Relaxed structures: Cs2NaLiTe2

In Cs2NaLiTe2, one Na atom in 4 was replaced by Ca or Cd. All runs used one cell of 24 atoms, in which the atoms and the lattice relaxed.

Cs2NaLiTe2 (P-4m2), relaxed in r2SCAN:
{"group": "P-4m2", "cell": {"a": 5.223, "c": 8.44}, "sites": [["Cs", "2g", 0, 0.5, 0.3406], ["Li", "1b", 0.5, 0.5, 0], ["Na", "1a", 0, 0, 0], ["Te", "2g", 0, 0.5, 0.8119]]}

Cs2NaLiTe2 (P-4m2), relaxed in HSE06:
{"group": "P-4m2", "cell": {"a": 5.219, "c": 8.434}, "sites": [["Cs", "2g", 0, 0.5, 0.3381], ["Li", "1b", 0.5, 0.5, 0], ["Na", "1a", 0, 0, 0], ["Te", "2g", 0, 0.5, 0.8118]]}

Ca substituting for Na in Cs2NaLiTe2 (P-4m2), 1 in 4, relaxed in r2SCAN:
{"group": "I-4m2", "cell": {"a": 10.447, "c": 16.899}, "sites": [["Ca", "2a", 0, 0, 0], ["Cs", "8i", 0, 0.2477, 0.6728], ["Cs", "8i", 0, 0.2569, 0.1776], ["Li", "8g", 0.2435, 0.2435, 0.5], ["Na", "2b", 0, 0, 0.5], ["Na", "4f", 0, 0.5, 0.0007], ["Te", "8i", 0, 0.2474, 0.9063], ["Te", "8i", 0, 0.2499, 0.4078]]}

Ca substituting for Na in Cs2NaLiTe2 (P-4m2), 1 in 4, relaxed in PBEsol:
{"group": "I-4m2", "cell": {"a": 10.293, "c": 16.631}, "sites": [["Ca", "2a", 0, 0, 0], ["Cs", "8i", 0, 0.2479, 0.6716], ["Cs", "8i", 0, 0.2563, 0.1764], ["Li", "8g", 0.2446, 0.2446, 0.5], ["Na", "2b", 0, 0, 0.5], ["Na", "4f", 0, 0.5, 0.0009], ["Te", "8i", 0, 0.2474, 0.9048], ["Te", "8i", 0, 0.2498, 0.4057]]}

Ca substituting for Na in Cs2NaLiTe2 (P-4m2), 1 in 4, relaxed in HSE06:
{"group": "I-4m2", "cell": {"a": 10.474, "c": 17.128}, "sites": [["Ca", "2a", 0, 0, 0], ["Cs", "8i", 0, 0.2472, 0.6696], ["Cs", "8i", 0, 0.2571, 0.175], ["Li", "8g", 0.2438, 0.2438, 0.5], ["Na", "2b", 0, 0, 0.5], ["Na", "4f", 0, 0.5, 0.0005], ["Te", "8i", 0, 0.2462, 0.9068], ["Te", "8i", 0, 0.2501, 0.4081]]}

Cd substituting for Na in Cs2NaLiTe2 (P-4m2), 1 in 4, relaxed in r2SCAN:
{"group": "I-4m2", "cell": {"a": 10.476, "c": 16.831}, "sites": [["Cd", "2a", 0, 0, 0], ["Cs", "8i", 0, 0.2478, 0.168], ["Cs", "8i", 0, 0.2481, 0.671], ["Li", "8g", 0.2479, 0.2479, 0.5], ["Na", "2b", 0, 0, 0.5], ["Na", "4f", 0, 0.5, 0.0008], ["Te", "8i", 0, 0.25, 0.406], ["Te", "8i", 0, 0.2513, 0.9069]]}

Cd substituting for Na in Cs2NaLiTe2 (P-4m2), 1 in 4, relaxed in PBEsol:
{"group": "I-4m2", "cell": {"a": 10.303, "c": 16.592}, "sites": [["Cd", "2a", 0, 0, 0], ["Cs", "8i", 0, 0.248, 0.6708], ["Cs", "8i", 0, 0.2486, 0.1681], ["Li", "8g", 0.2487, 0.2487, 0.5], ["Na", "2b", 0, 0, 0.5], ["Na", "4f", 0, 0.5, 0.0002], ["Te", "8i", 0, 0.249, 0.906], ["Te", "8i", 0, 0.2502, 0.4044]]}

Cd substituting for Na in Cs2NaLiTe2 (P-4m2), 1 in 4, relaxed in HSE06:
{"group": "I-4m2", "cell": {"a": 10.467, "c": 16.862}, "sites": [["Cd", "2a", 0, 0, 0], ["Cs", "8i", 0, 0.2478, 0.6699], ["Cs", "8i", 0, 0.2492, 0.1673], ["Li", "8g", 0.2481, 0.2481, 0.5], ["Na", "2b", 0, 0, 0.5], ["Na", "4f", 0, 0.5, 0.5], ["Te", "8i", 0, 0.2499, 0.9069], ["Te", "8i", 0, 0.2503, 0.4064]]}
